Relaxed structures: AgTaN2

Biaxial strain was applied to AgTaN2 in the (11-20) plane. Positive strain is tensile. The atoms and the rest of the lattice relaxed, so that the only stress is the imposed one.

AgTaN2 (R-3m), -0.5% biaxial strain in the (11-20) plane, relaxed in r2SCAN (VASP):
{"group": "C2/m", "cell": {"a": 5.416, "b": 3.151, "c": 6.524, "beta": 106.06}, "sites": [["Ag", "2a", 0, 0, 0], ["N", "4i", 0.1104, 0, 0.3327], ["Ta", "2d", 0, 0.5, 0.5]]}

AgTaN2 (R-3m), -0.5% biaxial strain in the (11-20) plane, relaxed in PBE (VASP):
{"group": "C2/m", "cell": {"a": 5.442, "b": 3.166, "c": 6.555, "beta": 106.06}, "sites": [["Ag", "2a", 0, 0, 0], ["N", "4i", 0.1103, 0, 0.3323], ["Ta", "2d", 0, 0.5, 0.5]]}

AgTaN2 (R-3m), +0.5% biaxial strain in the (11-20) plane, relaxed in r2SCAN (VASP):
{"group": "C2/m", "cell": {"a": 5.47, "b": 3.135, "c": 6.589, "beta": 106.06}, "sites": [["Ag", "2a", 0, 0, 0], ["N", "4i", 0.1115, 0, 0.3333], ["Ta", "2d", 0, 0.5, 0.5]]}

AgTaN2 (R-3m), +0.5% biaxial strain in the (11-20) plane, relaxed in PBE (VASP):
{"group": "C2/m", "cell": {"a": 5.497, "b": 3.15, "c": 6.621, "beta": 106.06}, "sites": [["Ag", "2a", 0, 0, 0], ["N", "4i", 0.1114, 0, 0.333], ["Ta", "2d", 0, 0.5, 0.5]]}

AgTaN2 (R-3m), +1% biaxial strain in the (11-20) plane, relaxed in r2SCAN (VASP):
{"group": "C2/m", "cell": {"a": 5.497, "b": 3.127, "c": 6.622, "beta": 106.06}, "sites": [["Ag", "2a", 0, 0, 0], ["N", "4i", 0.112, 0, 0.3337], ["Ta", "2d", 0, 0.5, 0.5]]}

AgTaN2 (R-3m), +1% biaxial strain in the (11-20) plane, relaxed in PBE (VASP):
{"group": "C2/m", "cell": {"a": 5.524, "b": 3.142, "c": 6.654, "beta": 106.06}, "sites": [["Ag", "2a", 0, 0, 0], ["N", "4i", 0.1119, 0, 0.3334], ["Ta", "2d", 0, 0.5, 0.5]]}

AgTaN2 (R-3m), +1% biaxial strain in the (11-20) plane, other dimensions held, relaxed in r2SCAN (VASP):
{"group": "C2/m", "cell": {"a": 5.497, "b": 3.142, "c": 6.622, "beta": 106.06}, "sites": [["Ag", "2a", 0, 0, 0], ["N", "4i", 0.1119, 0, 0.3341], ["Ta", "2d", 0, 0.5, 0.5]]}

AgTaN2 (R-3m), +1% biaxial strain in the (11-20) plane, other dimensions held, relaxed in PBE (VASP):
{"group": "C2/m", "cell": {"a": 5.524, "b": 3.158, "c": 6.654, "beta": 106.06}, "sites": [["Ag", "2a", 0, 0, 0], ["N", "4i", 0.1118, 0, 0.3337], ["Ta", "2d", 0, 0.5, 0.5]]}
